Relaxed structures: Ba2Ag4Sn3Bi

In Ba2Ag4Sn3Bi, every Bi atom was replaced by P, As or Pb. Each began in the structure of Ba2Ag4Sn3Bi, and the atoms and the lattice relaxed within its symmetry.

Ba2Ag4Sn3Bi (P-4m2), relaxed in PBEsol (GPAW):
{"group": "P-4m2", "cell": {"a": 4.809, "c": 11.447}, "sites": [["Ag", "1a", 0, 0, 0], ["Ag", "1b", 0.5, 0.5, 0], ["Ag", "2g", 0, 0.5, 0.64], ["Ba", "2g", 0, 0.5, 0.2406], ["Bi", "1d", 0, 0, 0.5], ["Sn", "1c", 0.5, 0.5, 0.5], ["Sn", "2g", 0, 0.5, 0.8777]]}

Ba2Ag4Sn3Bi (P-4m2), relaxed in GAM (VASP):
{"group": "P-4m2", "cell": {"a": 5.01, "c": 12.155}, "sites": [["Ag", "1a", 0, 0, 0], ["Ag", "1b", 0.5, 0.5, 0], ["Ag", "2g", 0, 0.5, 0.6466], ["Ba", "2g", 0, 0.5, 0.2396], ["Bi", "1d", 0, 0, 0.5], ["Sn", "1c", 0.5, 0.5, 0.5], ["Sn", "2g", 0, 0.5, 0.879]]}

Ba2Ag4Sn3P (P-4m2), relaxed in PBEsol (GPAW):
{"group": "P-4m2", "cell": {"a": 4.755, "c": 10.942}, "sites": [["Ag", "1a", 0, 0, 0], ["Ag", "1b", 0.5, 0.5, 0], ["Ag", "2g", 0, 0.5, 0.619], ["Ba", "2g", 0, 0.5, 0.2569], ["P", "1d", 0, 0, 0.5], ["Sn", "1c", 0.5, 0.5, 0.5], ["Sn", "2g", 0, 0.5, 0.8701]]}

Ba2Ag4Sn3P (P-4m2), relaxed in GAM (VASP):
{"group": "P-4m2", "cell": {"a": 5.008, "c": 11.318}, "sites": [["Ag", "1a", 0, 0, 0], ["Ag", "1b", 0.5, 0.5, 0], ["Ag", "2g", 0, 0.5, 0.6199], ["Ba", "2g", 0, 0.5, 0.2586], ["P", "1d", 0, 0, 0.5], ["Sn", "1c", 0.5, 0.5, 0.5], ["Sn", "2g", 0, 0.5, 0.8714]]}

Ba2Ag4Sn3As (P-4m2), relaxed in PBEsol (GPAW):
{"group": "P-4m2", "cell": {"a": 4.774, "c": 11.036}, "sites": [["Ag", "1a", 0, 0, 0], ["Ag", "1b", 0.5, 0.5, 0], ["Ag", "2g", 0, 0.5, 0.6239], ["As", "1d", 0, 0, 0.5], ["Ba", "2g", 0, 0.5, 0.2529], ["Sn", "1c", 0.5, 0.5, 0.5], ["Sn", "2g", 0, 0.5, 0.8721]]}

Ba2Ag4Sn3As (P-4m2), relaxed in GAM (VASP):
{"group": "P-4m2", "cell": {"a": 4.997, "c": 11.592}, "sites": [["Ag", "1a", 0, 0, 0], ["Ag", "1b", 0.5, 0.5, 0], ["Ag", "2g", 0, 0.5, 0.6284], ["As", "1d", 0, 0, 0.5], ["Ba", "2g", 0, 0.5, 0.2516], ["Sn", "1c", 0.5, 0.5, 0.5], ["Sn", "2g", 0, 0.5, 0.8732]]}

Ba2Ag4Sn3Pb (P-4m2), relaxed in PBEsol (GPAW):
{"group": "P-4m2", "cell": {"a": 4.807, "c": 11.379}, "sites": [["Ag", "1a", 0, 0, 0], ["Ag", "1b", 0.5, 0.5, 0], ["Ag", "2g", 0, 0.5, 0.638], ["Ba", "2g", 0, 0.5, 0.2412], ["Pb", "1d", 0, 0, 0.5], ["Sn", "1c", 0.5, 0.5, 0.5], ["Sn", "2g", 0, 0.5, 0.8777]]}

Ba2Ag4Sn3Pb (P-4m2), relaxed in GAM (VASP):
{"group": "P-4m2", "cell": {"a": 4.998, "c": 12.209}, "sites": [["Ag", "1a", 0, 0, 0], ["Ag", "1b", 0.5, 0.5, 0], ["Ag", "2g", 0, 0.5, 0.6465], ["Ba", "2g", 0, 0.5, 0.2391], ["Pb", "1d", 0, 0, 0.5], ["Sn", "1c", 0.5, 0.5, 0.5], ["Sn", "2g", 0, 0.5, 0.8788]]}
